Relaxed structures: TiSiO4

Films of TiSiO4 were cut with (001) or (010) faces. Each has the bulk's composition, and bare surfaces. Indices refer to the conventional cell of the ordered crystal (P21/c). The in-plane lattice was held at the bulk's, and all atoms relaxed.

TiSiO4 (P21/c), relaxed in HSE06:
{"group": "P2_1/c", "cell": {"a": 5.194, "b": 4.38, "c": 5.153, "beta": 113.39}, "sites": [["O", "4e", 0.1722, 0.6747, 0.8699], ["O", "4e", 0.3639, 0.2068, 0.1692], ["Si", "2d", 0.5, 0, 0.5], ["Ti", "2a", 0, 0, 0]]}

The (001) surface of TiSiO4 (P21/c), 9.5 Å film, relaxed in HSE06:
24
Lattice="5.1938 0 0 0 4.3792 0 0 0 21.7055" pbc="T T F"
O 3.531 0.985 6.641
O 0.772 1.413 6.631
Ti 2.041 0.255 7.236
Si 4.677 2.005 7.523
O 3.225 2.965 7.891
O 0.455 3.399 8.082
O 1.862 0.742 9.009
O 4.578 1.22 8.997
Ti 2.949 2.352 9.633
Si 0.41 4.305 9.626
O 4.195 3.576 10.336
O 1.443 3.059 10.459
O 0.458 0.869 11.246
O 2.9 1.386 11.369
Ti 4.146 0.162 12.073
Si 1.49 2.115 12.08
O 0.039 2.931 12.696
O 2.517 3.41 12.709
O 1.445 1.21 13.624
O 3.869 0.776 13.814
Si 2.417 4.195 14.183
Ti 5.053 2.444 14.469
O 3.563 3.175 15.065
O 1.128 3.602 15.074

The (001) surface of TiSiO4 (P21/c), 9.5 Å film, relaxed in PBEsol:
24
Lattice="5.2142 0 0 0 4.3858 0 0 0 21.7055" pbc="T T F"
O 3.562 0.98 6.64
O 0.795 1.418 6.62
Ti 2.059 0.242 7.234
Si 4.711 2.005 7.516
O 3.254 2.974 7.871
O 0.471 3.403 8.079
O 1.881 0.738 9.009
O 4.599 1.227 9.004
Ti 2.957 2.373 9.619
Si 0.412 4.315 9.63
O 4.205 3.585 10.342
O 1.438 3.056 10.464
O 0.47 0.863 11.242
O 2.918 1.392 11.363
Ti 4.165 0.18 12.086
Si 1.496 2.122 12.075
O 0.027 2.931 12.696
O 2.523 3.42 12.701
O 1.437 1.21 13.626
O 3.868 0.781 13.835
Si 2.412 4.197 14.19
Ti 5.063 2.435 14.472
O 3.561 3.173 15.065
O 1.113 3.611 15.085

The (001) surface of TiSiO4 (P21/c), 9.5 Å film, relaxed in r2SCAN:
24
Lattice="5.2088 0 0 0 4.3876 0 0 0 21.7055" pbc="T T F"
O 3.564 0.983 6.634
O 0.791 1.425 6.625
Ti 2.06 0.244 7.226
Si 4.704 2.009 7.517
O 3.247 2.97 7.873
O 0.462 3.404 8.081
O 1.877 0.736 9.008
O 4.603 1.223 8.993
Ti 2.954 2.364 9.625
Si 0.414 4.316 9.624
O 4.206 3.587 10.334
O 1.439 3.064 10.462
O 0.467 0.87 11.243
O 2.909 1.393 11.372
Ti 4.161 0.17 12.08
Si 1.492 2.123 12.081
O 0.029 2.93 12.697
O 2.512 3.417 12.712
O 1.444 1.21 13.624
O 3.868 0.776 13.833
Si 2.411 4.203 14.189
Ti 5.055 2.438 14.48
O 3.551 3.177 15.071
O 1.115 3.619 15.081

The (010) surface of TiSiO4 (P21/c), 8.8 Å film, relaxed in HSE06:
24
Lattice="5.1532 -0.0043 0 -2.0583 4.7686 0 0 0 21.3956" pbc="T T F"
O 0.2 3.128 6.502
O 3.964 0.954 6.551
Ti 0.68 4.647 7.328
Si -0.921 2.311 7.547
O 2.657 1.801 8.246
O -1.118 3.955 8.152
O 0.143 1.72 8.717
O 1.524 3.969 8.839
Si 1.595 2.356 9.531
Ti -1.917 4.675 9.648
O 1.593 0.825 10.349
O 2.959 3.017 10.507
O 0.382 3.019 10.889
O 4.169 0.823 11.046
Ti 0.659 4.673 11.748
Si -0.981 2.358 11.865
O -1.052 3.971 12.557
O 2.719 1.718 12.679
O 0.08 1.803 13.15
O 1.459 3.953 13.244
Si 1.656 2.309 13.848
Ti -1.897 4.649 14.068
O 1.387 0.956 14.845
O 2.777 3.126 14.894

The (010) surface of TiSiO4 (P21/c), 8.8 Å film, relaxed in PBEsol:
24
Lattice="5.1591 0.0001 0 -2.0566 4.7915 0 0 0 21.3956" pbc="T T F"
O 3.972 0.96 6.54
O 0.211 3.139 6.5
Ti 0.687 4.673 7.328
Si -0.923 2.32 7.542
O 2.653 1.816 8.237
O -1.119 3.974 8.15
O 0.139 1.721 8.718
O 1.526 4 8.842
Si 1.588 2.374 9.525
Ti -1.894 4.691 9.664
O 1.603 0.84 10.352
O 2.954 3.033 10.515
O 0.375 3.033 10.88
O 4.183 0.84 11.043
Ti 0.686 4.691 11.732
Si -0.991 2.374 11.871
O -1.054 4 12.553
O 2.719 1.722 12.677
O 0.074 1.815 13.159
O 1.46 3.974 13.246
Si 1.657 2.32 13.854
Ti -1.893 4.672 14.068
O 1.393 0.96 14.856
O 2.791 3.139 14.896

The (010) surface of TiSiO4 (P21/c), 8.8 Å film, relaxed in r2SCAN:
24
Lattice="5.1607 0.0016 0 -2.0558 4.7859 0 0 0 21.3956" pbc="T T F"
O 3.98 0.964 6.544
O 0.211 3.131 6.498
Ti 0.687 4.668 7.321
Si -0.918 2.318 7.542
O -1.122 3.967 8.144
O 2.661 1.817 8.241
O 0.142 1.73 8.714
O 1.523 3.99 8.842
Si 1.595 2.369 9.524
Ti -1.905 4.688 9.655
O 1.602 0.839 10.347
O 2.957 3.029 10.51
O 0.377 3.028 10.885
O 4.183 0.84 11.049
Ti 0.676 4.689 11.74
Si -0.985 2.368 11.871
O -1.058 3.989 12.554
O 2.723 1.731 12.682
O 0.08 1.817 13.154
O 1.459 3.968 13.252
Si 1.662 2.318 13.854
Ti -1.894 4.667 14.074
O 1.4 0.963 14.851
O 2.791 3.132 14.898
